Relaxed structures: TiMo7

One point defect at a time was put into TiMo7: Ti vacancy; Mo vacancy (site 3 of 4); Ti-on-Mo antisite (site 4 of 4). The perfect cell has 32 atoms. Its lattice was held, and the atoms relaxed.

A neutral Ti vacancy in TiMo7 (P4/mmm), 32-atom cell, relaxed in r2SCAN:
{"group": "I4/mmm", "cell": {"a": 8.9, "c": 12.602}, "sites": [["Mo", "4d", 0, 0.5, 0.25], ["Mo", "4e", 0, 0, 0.2494], ["Mo", "8f", 0.25, 0.25, 0.25], ["Mo", "8h", 0.2489, 0.2489, 0], ["Mo", "16n", 0, 0.2463, 0.1239], ["Mo", "16n", 0, 0.2506, 0.3734], ["Ti", "2b", 0, 0, 0.5], ["Ti", "4c", 0, 0.5, 0]]}

A neutral Ti vacancy in TiMo7 (P4/mmm), 32-atom cell, relaxed in PBEsol:
{"group": "I4/mmm", "cell": {"a": 8.838, "c": 12.515}, "sites": [["Mo", "4d", 0, 0.5, 0.25], ["Mo", "4e", 0, 0, 0.2494], ["Mo", "8f", 0.25, 0.25, 0.25], ["Mo", "8h", 0.2488, 0.2488, 0], ["Mo", "16n", 0, 0.2466, 0.1238], ["Mo", "16n", 0, 0.2505, 0.3739], ["Ti", "2b", 0, 0, 0.5], ["Ti", "4c", 0, 0.5, 0]]}

A neutral Mo vacancy (site 3 of 4) in TiMo7 (P4/mmm), 32-atom cell, relaxed in r2SCAN:
{"group": "I4/mmm", "cell": {"a": 8.9, "c": 12.602}, "sites": [["Mo", "2a", 0, 0, 0], ["Mo", "4c", 0, 0.5, 0], ["Mo", "4d", 0, 0.5, 0.25], ["Mo", "4e", 0, 0, 0.2515], ["Mo", "8h", 0.2485, 0.2485, 0.5], ["Mo", "16n", 0, 0.2468, 0.3771], ["Mo", "16n", 0, 0.251, 0.1244], ["Ti", "8f", 0.25, 0.25, 0.25]]}

A neutral Mo vacancy (site 3 of 4) in TiMo7 (P4/mmm), 32-atom cell, relaxed in PBEsol:
{"group": "I4/mmm", "cell": {"a": 8.838, "c": 12.515}, "sites": [["Mo", "2a", 0, 0, 0], ["Mo", "4c", 0, 0.5, 0], ["Mo", "4d", 0, 0.5, 0.25], ["Mo", "4e", 0, 0, 0.2517], ["Mo", "8h", 0.2486, 0.2486, 0.5], ["Mo", "16n", 0, 0.2469, 0.3768], ["Mo", "16n", 0, 0.2507, 0.1247], ["Ti", "8f", 0.25, 0.25, 0.25]]}

A neutral Ti-on-Mo antisite (site 4 of 4) in TiMo7 (P4/mmm), 32-atom cell, relaxed in r2SCAN:
32
Lattice="0 8.9001 0 -8.9001 0 0 4.45 4.45 6.301" pbc="T T T"
Ti -4.45 4.454 0.008
Mo -6.669 6.675 0.006
Mo -2.231 6.675 0.006
Ti -4.45 8.896 0.008
Mo -4.45 2.225 1.583
Ti 0 2.225 1.604
Mo -6.686 4.437 1.582
Mo -2.214 4.437 1.582
Mo -4.45 6.675 1.582
Mo 0 6.675 1.579
Mo -6.686 8.913 1.582
Mo -2.214 8.913 1.582
Mo -4.45 4.452 3.148
Mo -6.662 6.675 3.148
Mo -2.238 6.675 3.148
Mo -4.45 8.898 3.148
Mo 0 4.473 3.166
Mo 0 8.877 3.166
Mo -6.664 11.125 3.163
Mo -2.236 11.125 3.163
Mo -2.227 4.451 4.714
Mo 2.227 4.451 4.714
Mo -4.45 6.675 4.73
Mo 0 6.675 4.71
Mo -2.227 8.899 4.714
Mo 2.227 8.899 4.714
Mo -4.45 11.125 4.707
Mo 0 11.125 4.699
Mo -2.214 6.675 6.297
Mo 2.214 6.675 6.297
Ti -4.45 8.925 6.284
Ti -4.45 13.325 6.284

A neutral Ti-on-Mo antisite (site 4 of 4) in TiMo7 (P4/mmm), 32-atom cell, relaxed in PBEsol:
32
Lattice="0 8.838 0 -8.838 0 0 4.419 4.419 6.2574" pbc="T T T"
Ti -4.419 4.423 0.006
Mo -6.623 6.628 0.005
Mo -2.215 6.628 0.005
Ti -4.419 8.834 0.006
Mo -4.419 2.209 1.569
Ti 0 2.209 1.591
Mo -6.638 4.408 1.568
Mo -2.2 4.408 1.568
Mo -4.419 6.628 1.567
Mo 0 6.628 1.565
Mo -6.638 8.849 1.568
Mo -2.2 8.849 1.568
Mo -4.419 4.421 3.126
Mo 0 4.438 3.142
Mo -6.617 6.628 3.126
Mo -2.221 6.628 3.126
Mo -4.419 8.836 3.126
Mo 0 8.819 3.142
Mo -6.62 11.047 3.139
Mo -2.218 11.047 3.139
Mo -2.211 4.419 4.685
Mo 2.211 4.419 4.685
Mo -4.419 6.628 4.699
Mo 0 6.628 4.68
Mo -2.211 8.838 4.685
Mo 2.211 8.838 4.685
Mo -4.419 11.047 4.678
Mo 0 11.047 4.672
Ti -4.419 8.86 6.243
Ti -4.419 13.235 6.243
Mo -2.201 6.628 6.254
Mo 2.201 6.628 6.254
